Relaxed structures: Nb3Ge

The amount of Sc in Nb3Ge was varied, by putting it in place of one Nb atom in cells of 32, 16 and 8 atoms. In each cell the atoms and the lattice relaxed.

Nb3Ge (Pm-3n), relaxed in LDA (GPAW):
{"group": "Pm-3n", "cell": {"a": 5.061}, "sites": [["Ge", "2a", 0, 0, 0], ["Nb", "6c", 0, 0.5, 0.25]]}

Nb3Ge (Pm-3n), relaxed in r2SCAN-L (VASP):
{"group": "Pm-3n", "cell": {"a": 5.157}, "sites": [["Ge", "2a", 0, 0, 0], ["Nb", "6c", 0, 0.5, 0.25]]}

Nb3Ge (Pm-3n), relaxed in SCAN (VASP):
{"group": "Pm-3n", "cell": {"a": 5.16}, "sites": [["Ge", "2a", 0, 0, 0], ["Nb", "6c", 0, 0.5, 0.25]]}

Nb3Ge (Pm-3n), relaxed in WC (SIESTA):
{"group": "Pm-3n", "cell": {"a": 5.126}, "sites": [["Ge", "2a", 0, 0, 0], ["Nb", "6c", 0, 0.5, 0.25]]}

Sc substituting for Nb in Nb3Ge (Pm-3n), 4.17% Sc, relaxed in r2SCAN (our DFT code):
{"group": "I-4m2", "cell": {"a": 10.297, "c": 10.357}, "sites": [["Ge", "8i", 0, 0.252, 0.873], ["Ge", "8i", 0, 0.2522, 0.3769], ["Nb", "2b", 0, 0, 0.5], ["Nb", "2c", 0, 0.5, 0.25], ["Nb", "2d", 0, 0.5, 0.75], ["Nb", "4e", 0, 0, 0.26], ["Nb", "4f", 0, 0.5, 0.5008], ["Nb", "16j", 0.1237, 0.2518, 0.13], ["Nb", "16j", 0.1257, 0.2515, 0.623], ["Sc", "2a", 0, 0, 0]]}

Sc substituting for Nb in Nb3Ge (Pm-3n), 4.17% Sc, relaxed in PBEsol (our DFT code):
{"group": "I-4m2", "cell": {"a": 10.214, "c": 10.268}, "sites": [["Ge", "8i", 0, 0.2517, 0.3767], ["Ge", "8i", 0, 0.2518, 0.8729], ["Nb", "2b", 0, 0, 0.5], ["Nb", "2c", 0, 0.5, 0.25], ["Nb", "2d", 0, 0.5, 0.75], ["Nb", "4e", 0, 0, 0.259], ["Nb", "4f", 0, 0.5, 0.5009], ["Nb", "16j", 0.1237, 0.2514, 0.1293], ["Nb", "16j", 0.1254, 0.2516, 0.6233], ["Sc", "2a", 0, 0, 0]]}

Sc substituting for Nb in Nb3Ge (Pm-3n), 4.17% Sc, relaxed in HSE06 (our DFT code):
{"group": "I-4m2", "cell": {"a": 10.269, "c": 10.315}, "sites": [["Ge", "8i", 0, 0.2532, 0.8718], ["Ge", "8i", 0, 0.2532, 0.3771], ["Nb", "2b", 0, 0, 0.5], ["Nb", "2c", 0, 0.5, 0.25], ["Nb", "2d", 0, 0.5, 0.75], ["Nb", "4e", 0, 0, 0.2623], ["Nb", "4f", 0, 0.5, 0.5008], ["Nb", "16j", 0.1241, 0.2521, 0.1314], ["Nb", "16j", 0.127, 0.2513, 0.6218], ["Sc", "2a", 0, 0, 0]]}

Sc substituting for Nb in Nb3Ge (Pm-3n), 8.33% Sc, relaxed in r2SCAN (our DFT code):
{"group": "I-42m", "cell": {"a": 7.293, "c": 10.391}, "sites": [["Ge", "8i", 0.249, 0.249, 0.8757], ["Nb", "2b", 0, 0, 0.5], ["Nb", "4e", 0, 0, 0.2597], ["Nb", "16j", 0.1236, 0.3731, 0.6279], ["Sc", "2a", 0, 0, 0]]}

Sc substituting for Nb in Nb3Ge (Pm-3n), 8.33% Sc, relaxed in PBEsol (our DFT code):
{"group": "I-42m", "cell": {"a": 7.232, "c": 10.3}, "sites": [["Ge", "8i", 0.2494, 0.2494, 0.8753], ["Nb", "2b", 0, 0, 0.5], ["Nb", "4e", 0, 0, 0.2583], ["Nb", "16j", 0.124, 0.3731, 0.6275], ["Sc", "2a", 0, 0, 0]]}

Sc substituting for Nb in Nb3Ge (Pm-3n), 8.33% Sc, relaxed in HSE06 (our DFT code):
{"group": "I-42m", "cell": {"a": 7.278, "c": 10.347}, "sites": [["Ge", "8i", 0.249, 0.249, 0.8754], ["Nb", "2b", 0, 0, 0.5], ["Nb", "4e", 0, 0, 0.2619], ["Nb", "16j", 0.1225, 0.3735, 0.6283], ["Sc", "2a", 0, 0, 0]]}

Sc substituting for Nb in Nb3Ge (Pm-3n), 16.7% Sc, relaxed in r2SCAN (our DFT code):
{"group": "P-4m2", "cell": {"a": 5.14, "c": 5.308}, "sites": [["Ge", "2g", 0, 0.5, 0.2504], ["Nb", "1d", 0, 0, 0.5], ["Nb", "4k", 0.2447, 0.5, 0.7366], ["Sc", "1a", 0, 0, 0]]}

Sc substituting for Nb in Nb3Ge (Pm-3n), 16.7% Sc, relaxed in PBEsol (our DFT code):
{"group": "P-4m2", "cell": {"a": 5.112, "c": 5.212}, "sites": [["Ge", "2g", 0, 0.5, 0.2514], ["Nb", "1d", 0, 0, 0.5], ["Nb", "4k", 0.2479, 0.5, 0.7401], ["Sc", "1a", 0, 0, 0]]}

Sc substituting for Nb in Nb3Ge (Pm-3n), 16.7% Sc, relaxed in LDA (GPAW):
{"group": "P-4m2", "cell": {"a": 5.07, "c": 5.147}, "sites": [["Ge", "2g", 0, 0.5, 0.2507], ["Nb", "1d", 0, 0, 0.5], ["Nb", "4k", 0.2489, 0.5, 0.7417], ["Sc", "1a", 0, 0, 0]]}

Sc substituting for Nb in Nb3Ge (Pm-3n), 16.7% Sc, relaxed in r2SCAN-L (VASP):
{"group": "P-4m2", "cell": {"a": 5.156, "c": 5.296}, "sites": [["Ge", "2g", 0, 0.5, 0.2494], ["Nb", "1d", 0, 0, 0.5], ["Nb", "4k", 0.2465, 0.5, 0.7375], ["Sc", "1a", 0, 0, 0]]}

Sc substituting for Nb in Nb3Ge (Pm-3n), 16.7% Sc, relaxed in SCAN (VASP):
{"group": "P-4m2", "cell": {"a": 5.174, "c": 5.253}, "sites": [["Ge", "2g", 0, 0.5, 0.2509], ["Nb", "1d", 0, 0, 0.5], ["Nb", "4k", 0.2492, 0.5, 0.739], ["Sc", "1a", 0, 0, 0]]}

Sc substituting for Nb in Nb3Ge (Pm-3n), 16.7% Sc, relaxed in HSE06 (our DFT code):
{"group": "P-4m2", "cell": {"a": 5.109, "c": 5.34}, "sites": [["Ge", "2g", 0, 0.5, 0.2522], ["Nb", "1d", 0, 0, 0.5], ["Nb", "4k", 0.242, 0.5, 0.7341], ["Sc", "1a", 0, 0, 0]]}

Sc substituting for Nb in Nb3Ge (Pm-3n), 16.7% Sc, relaxed in WC (SIESTA):
{"group": "P-4m2", "cell": {"a": 5.137, "c": 5.217}, "sites": [["Ge", "2g", 0, 0.5, 0.2501], ["Nb", "1d", 0, 0, 0.5], ["Nb", "4k", 0.2488, 0.5, 0.7405], ["Sc", "1a", 0, 0, 0]]}
